Crystal record: CaCo2HfO6 (R32)

The starting structure is that of LaNiO3 (R-3c), with La replaced by equal parts of Ca and Hf and Ni replaced by Co in one ordered arrangement.

How was it computed?
VASP relaxed the cell in PBEsol, with PBE PAW potentials (O, Ca_sv, Co, Hf_pv), a 520 eV cutoff, Gaussian smearing of 0.1 eV. A copy was also relaxed with the machine-learned potential MACE-MPA-0.

Computing times, on virtual CPUs of a shared server
Method | k-points | One run
PBEsol (VASP) | 8×8×8 | 30 s on 12 CPUs
MACE-MPA-0 | n/a | under 1 s on 1 CPU
One run is the wall time to compute the 10-atom cell from scratch, at fixed geometry with those k-points, plus any analysis of its bands, orbitals and charges, which differs between methods.

A machine-learned potential finds that this structure, once disturbed, distorts and gains at least 67 meV per atom. The properties listed below are for a state with no moment on Co.

Where are the atoms?
Trigonal, R32 (No. 155, hexagonal axes), with a = 5.268 Å, c = 11.917 Å
O 9d (0, 0.3866, 0), 9e (0, 0.5861, 1/2)
Ca 3b (0, 0, 1/2)
Co 6c (0, 0, 0.2506)
Hf 3a (0, 0, 0)

Ca has 3 O at 2.18 Å; Hf has 3 O at 2.04 Å; Co has 6 O at 1.88 to 1.91 Å.

What does the calculation predict?
Property | Method and value
Band gap (eV) | PBEsol gives 0.27
Formation energy (eV/atom) | PBEsol gives −2.139
Volume per atom (Å³) | PBEsol gives 9.55, MACE-MPA-0 gives 10.28

What is known of its stability?
At 0 K, MACE-MPA-0 finds it unstable, with imaginary vibration at the zone centre (down to 223i cm⁻¹).